Relaxed structures: CsKCdSn

One point defect at a time was put into CsKCdSn: K-on-Cs antisite; Cs interstitial. The perfect cell has 32 atoms. Its lattice was held, and the atoms relaxed.

CsKCdSn (Amm2), relaxed in r2SCAN+D3(BJ)+SOC:
{"group": "Amm2", "cell": {"a": 6.651, "b": 11.46, "c": 8.717}, "sites": [["Cd", "4c", 0.2484, 0, 0.642], ["Cs", "4d", 0, 0.1702, 0.0048], ["K", "4e", 0.5, 0.169, 0.294], ["Sn", "2a", 0, 0, 0.3883], ["Sn", "2b", 0.5, 0, 0.8941]]}

A neutral K-on-Cs antisite in CsKCdSn (Amm2), 32-atom cell, relaxed in r2SCAN:
32
Lattice="-6.7314 0 -8.7996 -6.7314 0 8.7996 0 11.5863 0" pbc="T T T"
Cs -6.731 2.022 -8.756
Cs -6.731 9.68 -8.755
Sn -6.731 0.015 -5.348
Cs -6.731 3.864 -4.421
Cs -6.731 7.768 -4.384
Cd -8.395 0.042 -3.131
Cd -5.068 0.042 -3.131
K -10.164 7.807 -1.864
K -3.298 7.807 -1.864
K -10.045 3.886 -1.779
K -3.417 3.886 -1.779
Sn -6.731 5.768 -1.016
Sn -10.085 0.058 -0.933
Sn -3.378 0.058 -0.933
Cs -6.731 9.594 0.002
Cs -6.731 1.955 0.116
Cd -8.352 5.814 1.234
Cd -5.111 5.814 1.234
Cd -11.736 5.882 1.216
Cd -1.727 5.882 1.216
K -10.114 1.897 2.626
K -3.349 1.897 2.626
K -10.048 9.579 2.602
K -3.414 9.579 2.602
Sn -10.038 5.781 3.43
Sn -3.425 5.781 3.43
Sn -6.731 11.341 3.488
K -6.731 7.674 4.369
Cs -6.731 3.743 4.48
Cd -8.412 11.51 5.682
Cd -5.051 11.51 5.682
Sn -6.731 5.859 7.829

A neutral K-on-Cs antisite in CsKCdSn (Amm2), 32-atom cell, relaxed in PBEsol:
32
Lattice="-6.6182 0 -8.6632 -6.6182 0 8.6632 0 11.3939 0" pbc="T T T"
Cs -6.618 1.984 -8.634
Cs -6.618 9.501 -8.625
Sn -6.618 0.016 -5.303
Cs -6.618 3.791 -4.356
Cs -6.618 7.646 -4.318
Cd -8.255 0.035 -3.082
Cd -4.982 0.035 -3.082
K -9.882 3.799 -1.75
K -3.354 3.799 -1.75
K -9.985 7.685 -1.829
K -3.251 7.685 -1.829
Sn -6.618 5.667 -1.032
Sn -9.915 0.048 -0.879
Sn -3.321 0.048 -0.879
Cs -6.618 9.426 0.001
Cs -6.618 1.93 0.1
Cd -8.215 5.72 1.22
Cd -5.021 5.72 1.22
Cd -11.539 5.786 1.2
Cd -1.697 5.786 1.2
K -9.941 1.887 2.587
K -3.295 1.887 2.587
K -9.889 9.412 2.562
K -3.348 9.412 2.562
Sn -9.875 5.678 3.419
Sn -3.362 5.678 3.419
Sn -6.618 11.187 3.392
K -6.618 7.582 4.3
Cs -6.618 3.689 4.398
Cd -8.271 11.326 5.593
Cd -4.966 11.326 5.593
Sn -6.618 5.741 7.675

A neutral K-on-Cs antisite in CsKCdSn (Amm2), 32-atom cell, relaxed in r2SCAN+D3(BJ)+SOC:
32
Lattice="-6.6507 0 -8.7169 -6.6507 0 8.7169 0 11.46 0" pbc="T T T"
Cs -6.651 2.011 -8.669
Cs -6.651 9.568 -8.667
Sn -6.651 0.015 -5.315
Cs -6.651 3.815 -4.377
Cs -6.651 7.691 -4.342
Cd -8.297 0.045 -3.097
Cd -5.005 0.045 -3.097
K -10.037 7.728 -1.861
K -3.264 7.728 -1.861
K -9.927 3.84 -1.78
K -3.375 3.84 -1.78
Sn -6.651 5.707 -1.024
Sn -9.964 0.061 -0.894
Sn -3.337 0.061 -0.894
Cs -6.651 9.485 0.002
Cs -6.651 1.945 0.132
Cd -11.59 5.818 1.204
Cd -8.253 5.753 1.227
Cd -5.048 5.753 1.227
Cd -1.711 5.818 1.204
K -9.99 1.883 2.59
K -3.311 1.883 2.59
K -9.933 9.473 2.561
K -3.369 9.473 2.561
Sn -9.917 5.717 3.427
Sn -3.385 5.717 3.427
Sn -6.651 11.206 3.439
K -6.651 7.583 4.335
Cs -6.651 3.681 4.449
Cd -8.315 11.38 5.632
Cd -4.986 11.38 5.632
Sn -6.651 5.801 7.734

A neutral Cs interstitial in CsKCdSn (Amm2), 32-atom cell, relaxed in r2SCAN:
33
Lattice="-6.7314 0 -8.7996 -6.7314 0 8.7996 0 11.5863 0" pbc="T T T"
Cs -6.719 2.202 -8.704
Sn -6.83 11.514 -5.401
Cs -6.617 7.642 -4.69
Cs -6.793 3.784 -4.373
Cd -5.213 0.261 -3.165
Cd -8.442 0.19 -3.138
Cs -10.046 8.081 -2.907
K -3.314 3.895 -1.955
K -10.046 4.009 -1.847
K -3.314 7.7 -1.838
Sn -3.314 0.192 -1.138
Sn -6.938 6.095 -1.143
Sn -10.046 0.32 -0.86
Cs -6.573 9.894 -0.135
Cs -6.641 2.202 0.096
K -10.046 8.358 0.482
Cd -5.085 5.847 0.914
Cd -1.543 5.847 0.914
Cd -11.776 5.585 1.213
Cd -8.315 5.585 1.213
K -3.314 9.776 2.252
K -3.314 1.927 2.489
K -10.046 2.081 2.497
Sn -3.314 5.643 3.012
Sn -10.046 5.73 3.41
Sn -6.53 11.514 3.399
K -10.046 10.053 3.466
Cs -6.743 7.642 4.109
Cs -6.567 3.784 4.426
Cd -8.147 0.261 5.635
Cd -4.918 0.19 5.662
Sn -6.422 6.095 7.657
Cs -6.787 9.894 8.665

A neutral Cs interstitial in CsKCdSn (Amm2), 32-atom cell, relaxed in PBEsol:
33
Lattice="-6.6182 0 -8.6632 -6.6182 0 8.6632 0 11.3939 0" pbc="T T T"
Cs -6.597 2.174 -8.581
Sn -6.699 11.317 -5.355
Cs -6.505 7.516 -4.627
Cs -6.674 3.714 -4.32
Cd -8.298 0.187 -3.099
Cd -5.127 0.272 -3.1
Cs -9.877 7.946 -2.843
K -3.259 3.827 -1.919
K -9.877 3.932 -1.833
K -3.259 7.6 -1.81
Sn -6.817 6.007 -1.163
Sn -3.259 0.199 -1.065
Sn -9.877 0.314 -0.822
Cs -6.468 9.732 -0.143
Cs -6.539 2.174 0.082
K -9.877 8.217 0.497
Cd -4.995 5.75 0.905
Cd -1.522 5.75 0.905
Cd -11.584 5.472 1.191
Cd -8.169 5.472 1.191
K -3.259 9.575 2.224
K -3.259 1.905 2.448
K -9.877 2.051 2.475
Sn -3.259 5.555 3.018
Sn -6.436 11.317 3.309
Sn -9.877 5.629 3.387
K -9.877 9.874 3.427
Cs -6.631 7.516 4.037
Cs -6.461 3.714 4.343
Cd -4.838 0.187 5.564
Cd -8.008 0.272 5.563
Sn -6.318 6.007 7.5
Cs -6.668 9.732 8.52

A neutral Cs interstitial in CsKCdSn (Amm2), 32-atom cell, relaxed in r2SCAN+D3(BJ)+SOC:
33
Lattice="-6.6507 0 -8.7169 -6.6507 0 8.7169 0 11.46 0" pbc="T T T"
Cs -6.644 2.185 -8.617
Sn -6.745 11.384 -5.368
Cs -6.542 7.563 -4.643
Cs -6.702 3.735 -4.32
Cd -8.339 0.198 -3.106
Cd -5.146 0.254 -3.131
Cs -9.925 8.015 -2.88
K -3.275 3.863 -1.936
K -9.925 3.965 -1.867
K -3.275 7.638 -1.848
Sn -3.275 0.193 -1.097
Sn -6.85 6.032 -1.148
Sn -9.925 0.328 -0.828
Cs -6.497 9.779 -0.129
Cs -6.556 2.185 0.1
K -9.925 8.272 0.475
Cd -5.013 5.787 0.909
Cd -1.536 5.787 0.909
Cd -11.637 5.514 1.204
Cd -8.213 5.514 1.204
K -3.275 9.639 2.219
K -3.275 1.897 2.451
K -9.925 2.059 2.481
Sn -3.275 5.56 3.018
Sn -6.455 11.384 3.349
Sn -9.925 5.675 3.4
K -9.925 9.932 3.403
Cs -6.658 7.563 4.074
Cs -6.497 3.735 4.397
Cd -4.861 0.198 5.611
Cd -8.053 0.254 5.586
Sn -6.35 6.032 7.569
Cs -6.703 9.779 8.588
